Relaxed structures: GeSiC

Films of GeSiC were cut with (100) or (110) faces. Each has the bulk's composition, and bare surfaces. The in-plane lattice was held at the bulk's, and all atoms relaxed.

The (100) surface of GeSiC (I41md), 10.0 Å film, relaxed in r2SCAN:
36
Lattice="14.6544 0 0 0 3.3973 0 0 0 21.3503" pbc="T T F"
Ge 3.966 1.699 6.194
Ge 7.546 0 6.528
Si 13.193 1.699 6.485
Si 2.132 0 6.575
C 12.495 0 6.669
C 8.431 1.699 6.708
Si 5.697 0 7.976
Ge 11.183 0 8.097
Ge 0.263 1.699 8.069
Si 9.543 1.699 8.127
C 4.822 1.699 8.185
C 1.353 0 8.313
Ge 7.427 0 9.711
C 12.304 0 9.811
C 8.575 1.699 9.777
Si 13.253 1.699 9.797
Ge 3.821 1.699 9.897
Si 2.223 0 9.962
Si 9.55 1.699 11.388
Ge 11.148 0 11.453
C 4.977 1.699 11.539
C 1.248 0 11.574
Si 5.926 0 11.554
Ge 0.1 1.699 11.64
C 8.68 1.699 13.038
Si 2.215 0 13.224
C 12.149 0 13.165
Ge 7.59 0 13.282
Ge 3.856 1.699 13.253
Si 13.024 1.699 13.374
C 1.103 0 14.642
C 5.167 1.699 14.681
Ge 0.219 1.699 14.822
Si 9.459 1.699 14.775
Si 5.866 0 14.865
Ge 11.294 0 15.156

The (100) surface of GeSiC (I41md), 10.0 Å film, relaxed in PBEsol:
36
Lattice="14.9846 0 0 0 3.3399 0 0 0 21.3503" pbc="T T F"
Ge 4.09 1.67 6.244
Si 13.518 1.67 6.528
Si 2.195 0 6.563
Ge 7.684 0 6.564
C 12.772 0 6.69
C 8.606 1.67 6.713
Si 5.817 0 8.008
Ge 11.454 0 8.097
Ge 0.294 1.67 8.082
Si 9.701 1.67 8.138
C 4.938 1.67 8.23
C 1.392 0 8.311
Ge 7.592 0 9.724
C 12.563 0 9.804
C 8.767 1.67 9.795
Si 13.549 1.67 9.776
Ge 3.914 1.67 9.913
Si 2.267 0 9.957
Ge 11.406 0 11.438
Si 9.76 1.67 11.394
C 5.071 1.67 11.546
C 1.275 0 11.556
Si 6.056 0 11.574
Ge 0.1 1.67 11.627
C 8.884 1.67 13.039
C 12.431 0 13.12
Si 2.209 0 13.213
Ge 7.786 0 13.269
Ge 3.962 1.67 13.254
Si 13.31 1.67 13.342
C 1.114 0 14.637
C 5.28 1.67 14.66
Si 6.026 0 14.823
Ge 0.192 1.67 14.786
Si 9.688 1.67 14.788
Ge 11.582 0 15.106

The (110) surface of GeSiC (I41md), 14.2 Å film, relaxed in r2SCAN:
36
Lattice="7.7105 -0.0879 0 -1.4446 4.5821 0 0 0 25.99" pbc="T T F"
Ge 6.946 1.035 6.295
Si 4.626 3.116 6.835
C 0.78 3.944 6.917
Ge 2.388 3.219 7.472
Si 1.263 0.652 7.597
C 5.723 1.883 7.817
Si 5.384 0.239 8.7
C 1.934 1.86 8.946
Ge 6.578 3.298 8.869
Ge 3.455 0.929 9.906
Si 0.711 2.755 10.079
C 5.125 4.105 10.061
Si 4.568 2.596 11.141
Ge 7.259 1.005 11.223
C 1.261 4.162 11.253
Si 1.422 0.409 12.422
C 5.821 1.809 12.4
Ge 2.714 3.301 12.371
Si 5.277 0.365 13.568
C 1.966 1.853 13.59
Ge 6.569 3.257 13.619
C 5.116 4.118 14.737
Ge 3.404 1.049 14.767
Si 0.713 2.64 14.849
Si 4.566 2.711 15.911
C 1.269 4.149 15.929
Ge 7.31 0.885 16.084
C 5.789 1.816 17.044
Ge 2.723 3.342 17.121
Si 1.529 0.282 17.29
C 1.868 1.927 18.173
Si 5.118 0.608 18.393
Ge 6.244 3.175 18.518
C 4.635 3.9 19.073
Si 0.77 3.16 19.155
Ge 3.091 1.079 19.695

The (110) surface of GeSiC (I41md), 14.2 Å film, relaxed in PBEsol:
36
Lattice="7.8557 0.0004 0 -1.4202 4.5048 0 0 0 25.99" pbc="T T F"
Ge 7.124 1.16 6.378
Si 4.762 3.156 6.896
C 0.86 3.863 6.868
Ge 2.474 3.179 7.447
Si 1.315 0.602 7.643
C 5.864 1.928 7.888
Si 5.504 0.276 8.726
Ge 6.702 3.34 8.945
C 1.998 1.842 8.956
Ge 3.529 0.942 9.906
Si 0.772 2.734 10.078
C 5.244 4.111 10.122
Ge 7.382 1.09 11.231
Si 4.669 2.608 11.161
C 1.328 4.124 11.262
Si 1.453 0.434 12.414
C 5.942 1.861 12.409
Ge 2.782 3.296 12.383
Si 5.381 0.435 13.576
C 2.014 1.861 13.581
Ge 6.71 3.296 13.607
C 5.256 4.125 14.728
Ge 3.454 1.09 14.759
Si 0.741 2.608 14.829
Si 4.7 2.734 15.912
C 1.316 4.11 15.868
Ge 7.456 0.942 16.084
C 5.926 1.842 17.034
Ge 2.774 3.34 17.045
Si 1.576 0.275 17.264
C 1.936 1.928 18.102
Si 5.243 0.603 18.347
Ge 6.401 3.179 18.543
Si 0.835 3.155 19.094
C 4.788 3.863 19.122
Ge 3.196 1.16 19.612
